Relaxed structures: BaMoO3

In BaMoO3, every Ba atom was replaced by Sr or Pb. Each began in the structure of BaMoO3, and the atoms and the lattice relaxed within its symmetry.

SrMoO3 (Pm-3m), unstable to distortion according to a learned potential, relaxed in PBEsol (VASP):
{"group": "Pm-3m", "cell": {"a": 3.955}, "sites": [["Mo", "1a", 0, 0, 0], ["O", "3d", 0, 0, 0.5], ["Sr", "1b", 0.5, 0.5, 0.5]]}

SrMoO3 (Pm-3m), held on the lattice of BaMoO3, relaxed in PBEsol (VASP):
{"group": "Pm-3m", "cell": {"a": 4.011}, "sites": [["Mo", "1a", 0, 0, 0], ["O", "3d", 0, 0, 0.5], ["Sr", "1b", 0.5, 0.5, 0.5]]}

SrMoO3 (Pm-3m), held on the lattice of BaMoO3, relaxed in PBE (Quantum ESPRESSO):
{"group": "Pm-3m", "cell": {"a": 4.066}, "sites": [["Mo", "1a", 0, 0, 0], ["O", "3d", 0, 0, 0.5], ["Sr", "1b", 0.5, 0.5, 0.5]]}
